Relaxed structures: Ca2Ir2GaSi

In Ca2Ir2GaSi, a fraction x of the Si atoms was replaced by Ge. Every composition used one cell of 12 atoms with 2 of these sites, and the atoms and the lattice relaxed.

Ca2Ir2GaSi (P4mm), relaxed in PBEsol (our DFT code):
{"group": "P4mm", "cell": {"a": 4.167, "c": 6.891}, "sites": [["Ca", "1a", 0, 0, 0.3544], ["Ca", "1b", 0.5, 0.5, 0.9992], ["Ga", "1b", 0.5, 0.5, 0.4748], ["Ir", "2c", 0, 0.5, 0.6843], ["Si", "1a", 0, 0, 0.8542]]}

Ca2Ir2GaSi (P4mm), relaxed in GAM (VASP):
{"group": "P4mm", "cell": {"a": 4.218, "c": 7.041}, "sites": [["Ca", "1a", 0, 0, 0.9947], ["Ca", "1b", 0.5, 0.5, 0.356], ["Ga", "1a", 0, 0, 0.4757], ["Ir", "2c", 0, 0.5, 0.6877], ["Si", "1b", 0.5, 0.5, 0.8495]]}

Ca2Ir2GaSi (P4mm), relaxed in r2SCAN+SOC (our DFT code):
{"group": "P4mm", "cell": {"a": 4.193, "c": 6.939}, "sites": [["Ca", "1a", 0, 0, 0.9979], ["Ca", "1b", 0.5, 0.5, 0.3564], ["Ga", "1a", 0, 0, 0.4765], ["Ir", "2c", 0, 0.5, 0.6844], ["Si", "1b", 0.5, 0.5, 0.8515]]}

Ca2Ir2GaSi (P4mm), relaxed in HSE06 (our DFT code):
{"group": "P4mm", "cell": {"a": 4.193, "c": 6.978}, "sites": [["Ca", "1a", 0, 0, 0.3554], ["Ca", "1b", 0.5, 0.5, 0.998], ["Ga", "1b", 0.5, 0.5, 0.4803], ["Ir", "2c", 0, 0.5, 0.685], ["Si", "1a", 0, 0, 0.8475]]}

Ca2Ir2GaSi (P4mm), relaxed in HSE12 (our DFT code):
{"group": "P4mm", "cell": {"a": 4.191, "c": 6.973}, "sites": [["Ca", "1a", 0, 0, 0.3557], ["Ca", "1b", 0.5, 0.5, 0.9978], ["Ga", "1b", 0.5, 0.5, 0.4811], ["Ir", "2c", 0, 0.5, 0.6851], ["Si", "1a", 0, 0, 0.8465]]}

Ca4Ir4Ga2SiGe (I4mm), relaxed in PBEsol (our DFT code):
{"group": "I4mm", "cell": {"a": 5.922, "c": 13.746}, "sites": [["Ca", "2a", 0, 0, 0.1769], ["Ca", "2a", 0, 0, 0.6784], ["Ca", "4b", 0, 0.5, 0.4979], ["Ga", "4b", 0, 0.5, 0.2373], ["Ge", "2a", 0, 0, 0.4384], ["Ir", "8c", 0.2497, 0.2497, 0.8407], ["Si", "2a", 0, 0, 0.9242]]}

Ca4Ir4Ga2SiGe (I4mm), relaxed in GAM (VASP):
{"group": "I4mm", "cell": {"a": 6.018, "c": 14.033}, "sites": [["Ca", "2a", 0, 0, 0.1792], ["Ca", "2a", 0, 0, 0.6823], ["Ca", "4b", 0, 0.5, 0.4945], ["Ga", "4b", 0, 0.5, 0.2373], ["Ge", "2a", 0, 0, 0.4393], ["Ir", "8c", 0.2496, 0.2496, 0.8416], ["Si", "2a", 0, 0, 0.9205]]}

Ca4Ir4Ga2SiGe (I4mm), relaxed in r2SCAN+SOC (our DFT code):
{"group": "I4mm", "cell": {"a": 5.962, "c": 13.827}, "sites": [["Ca", "2a", 0, 0, 0.1781], ["Ca", "2a", 0, 0, 0.6788], ["Ca", "4b", 0, 0.5, 0.4972], ["Ga", "4b", 0, 0.5, 0.2382], ["Ge", "2a", 0, 0, 0.437], ["Ir", "8c", 0.2493, 0.2493, 0.8408], ["Si", "2a", 0, 0, 0.9232]]}

Ca4Ir4Ga2SiGe (I4mm), relaxed in HSE06 (our DFT code):
{"group": "I4mm", "cell": {"a": 5.965, "c": 13.905}, "sites": [["Ca", "2a", 0, 0, 0.1779], ["Ca", "2a", 0, 0, 0.6783], ["Ca", "4b", 0, 0.5, 0.4974], ["Ga", "4b", 0, 0.5, 0.2402], ["Ge", "2a", 0, 0, 0.4346], ["Ir", "8c", 0.249, 0.249, 0.841], ["Si", "2a", 0, 0, 0.9213]]}

Ca4Ir4Ga2SiGe (I4mm), relaxed in HSE12 (our DFT code):
{"group": "I4mm", "cell": {"a": 5.962, "c": 13.892}, "sites": [["Ca", "2a", 0, 0, 0.1781], ["Ca", "2a", 0, 0, 0.6784], ["Ca", "4b", 0, 0.5, 0.4973], ["Ga", "4b", 0, 0.5, 0.2406], ["Ge", "2a", 0, 0, 0.434], ["Ir", "8c", 0.2489, 0.2489, 0.841], ["Si", "2a", 0, 0, 0.9209]]}

Ca2Ir2GaGe (P4mm), relaxed in r2SCAN (our DFT code):
{"group": "P4mm", "cell": {"a": 4.245, "c": 6.87}, "sites": [["Ca", "1a", 0, 0, 0.9907], ["Ca", "1b", 0.5, 0.5, 0.3573], ["Ga", "1a", 0, 0, 0.4769], ["Ge", "1b", 0.5, 0.5, 0.8692], ["Ir", "2c", 0, 0.5, 0.6785]]}

Ca2Ir2GaGe (P4mm), relaxed in PBEsol (our DFT code):
{"group": "P4mm", "cell": {"a": 4.209, "c": 6.847}, "sites": [["Ca", "1a", 0, 0, 0.9923], ["Ca", "1b", 0.5, 0.5, 0.3561], ["Ga", "1a", 0, 0, 0.4745], ["Ge", "1b", 0.5, 0.5, 0.8718], ["Ir", "2c", 0, 0.5, 0.6783]]}

Ca2Ir2GaGe (P4mm), relaxed in GAM (VASP):
{"group": "P4mm", "cell": {"a": 4.297, "c": 6.977}, "sites": [["Ca", "1a", 0, 0, 0.3658], ["Ca", "1b", 0.5, 0.5, 0.9827], ["Ga", "1b", 0.5, 0.5, 0.4738], ["Ge", "1a", 0, 0, 0.8717], ["Ir", "2c", 0, 0.5, 0.6786]]}

Ca2Ir2GaGe (P4mm), relaxed in HSE06 (our DFT code):
{"group": "P4mm", "cell": {"a": 4.244, "c": 6.918}, "sites": [["Ca", "1a", 0, 0, 0.3567], ["Ca", "1b", 0.5, 0.5, 0.9912], ["Ga", "1b", 0.5, 0.5, 0.4805], ["Ge", "1a", 0, 0, 0.8652], ["Ir", "2c", 0, 0.5, 0.6787]]}
